Relaxed structures: Ba2LuBiO6

In Ba2LuBiO6, one Bi atom in 4 was replaced by Ge, Zr or Sn. All runs used one cell of 40 atoms, in which the atoms and the lattice relaxed.

Ba2LuBiO6 (R-3), relaxed in r2SCAN (VASP):
{"group": "R-3", "cell": {"a": 6.049, "c": 14.74}, "sites": [["Ba", "6c", 0, 0, 0.2502], ["Bi", "3b", 0, 0, 0.5], ["Lu", "3a", 0, 0, 0], ["O", "18f", 0.0072, 0.5421, 0.2486]]}

Ge substituting for Bi in Ba2LuBiO6 (R-3), 1 in 4, spin-polarized, relaxed in r2SCAN (VASP):
{"group": "R-3", "cell": {"a": 11.979, "c": 14.634}, "sites": [["Ba", "6c", 0, 0, 0.2526], ["Ba", "18f", 0.009, 0.5045, 0.249], ["Bi", "9d", 0, 0.5, 0.5], ["Ge", "3b", 0, 0, 0.5], ["Lu", "3a", 0, 0, 0], ["Lu", "9e", 0, 0.5, 0], ["O", "18f", 0.0029, 0.2362, 0.2435], ["O", "18f", 0.0085, 0.2691, 0.745], ["O", "18f", 0.0608, 0.1702, 0.9142], ["O", "18f", 0.0723, 0.9185, 0.4231]]}

Ge substituting for Bi in Ba2LuBiO6 (R-3), 1 in 4, spin-polarized, relaxed in PBEsol (VASP):
{"group": "R-3", "cell": {"a": 11.93, "c": 14.529}, "sites": [["Ba", "6c", 0, 0, 0.253], ["Ba", "18f", 0.0104, 0.5053, 0.2489], ["Bi", "9d", 0, 0.5, 0.5], ["Ge", "3b", 0, 0, 0.5], ["Lu", "3a", 0, 0, 0], ["Lu", "9e", 0, 0.5, 0], ["O", "18f", 0.0045, 0.2326, 0.2427], ["O", "18f", 0.0095, 0.2739, 0.7432], ["O", "18f", 0.0545, 0.1696, 0.9144], ["O", "18f", 0.0711, 0.9163, 0.4227]]}

Zr substituting for Bi in Ba2LuBiO6 (R-3), 1 in 4, spin-polarized, relaxed in r2SCAN (VASP):
{"group": "R-3", "cell": {"a": 12.079, "c": 14.719}, "sites": [["Ba", "6c", 0, 0, 0.251], ["Ba", "18f", 0.0028, 0.5009, 0.2499], ["Bi", "9d", 0, 0.5, 0.5], ["Lu", "3a", 0, 0, 0], ["Lu", "9e", 0, 0.5, 0], ["O", "18f", 0.0022, 0.7695, 0.7525], ["O", "18f", 0.0048, 0.2708, 0.7499], ["O", "18f", 0.0646, 0.1703, 0.915], ["O", "18f", 0.0671, 0.9037, 0.4183], ["Zr", "3b", 0, 0, 0.5]]}

Zr substituting for Bi in Ba2LuBiO6 (R-3), 1 in 4, spin-polarized, relaxed in PBEsol (VASP):
{"group": "R-3", "cell": {"a": 12.024, "c": 14.606}, "sites": [["Ba", "6c", 0, 0, 0.2511], ["Ba", "18f", 0.0039, 0.5013, 0.2499], ["Bi", "9d", 0, 0.5, 0.5], ["Lu", "3a", 0, 0, 0], ["Lu", "9e", 0, 0.5, 0], ["O", "18f", 0.0014, 0.7736, 0.7523], ["O", "18f", 0.0047, 0.2753, 0.7489], ["O", "18f", 0.0592, 0.1698, 0.9153], ["O", "18f", 0.0639, 0.9005, 0.4183], ["Zr", "3b", 0, 0, 0.5]]}

Sn substituting for Bi in Ba2LuBiO6 (R-3), 1 in 4, spin-polarized, relaxed in r2SCAN (VASP):
{"group": "R-3", "cell": {"a": 12.072, "c": 14.694}, "sites": [["Ba", "6c", 0, 0, 0.2519], ["Ba", "18f", 0.0052, 0.5023, 0.2495], ["Bi", "9d", 0, 0.5, 0.5], ["Lu", "3a", 0, 0, 0], ["Lu", "9e", 0, 0.5, 0], ["O", "18f", 0.0005, 0.7679, 0.7542], ["O", "18f", 0.0067, 0.2707, 0.7479], ["O", "18f", 0.0627, 0.1703, 0.9147], ["O", "18f", 0.0701, 0.9075, 0.4192], ["Sn", "3b", 0, 0, 0.5]]}

Sn substituting for Bi in Ba2LuBiO6 (R-3), 1 in 4, spin-polarized, relaxed in PBEsol (VASP):
{"group": "R-3", "cell": {"a": 12.015, "c": 14.587}, "sites": [["Ba", "6c", 0, 0, 0.2521], ["Ba", "18f", 0.0063, 0.5028, 0.2496], ["Bi", "9d", 0, 0.5, 0.5], ["Lu", "3a", 0, 0, 0], ["Lu", "9e", 0, 0.5, 0], ["O", "18f", 0.0005, 0.228, 0.2457], ["O", "18f", 0.0069, 0.2755, 0.7468], ["O", "18f", 0.057, 0.1697, 0.915], ["O", "18f", 0.067, 0.9038, 0.4188], ["Sn", "3b", 0, 0, 0.5]]}
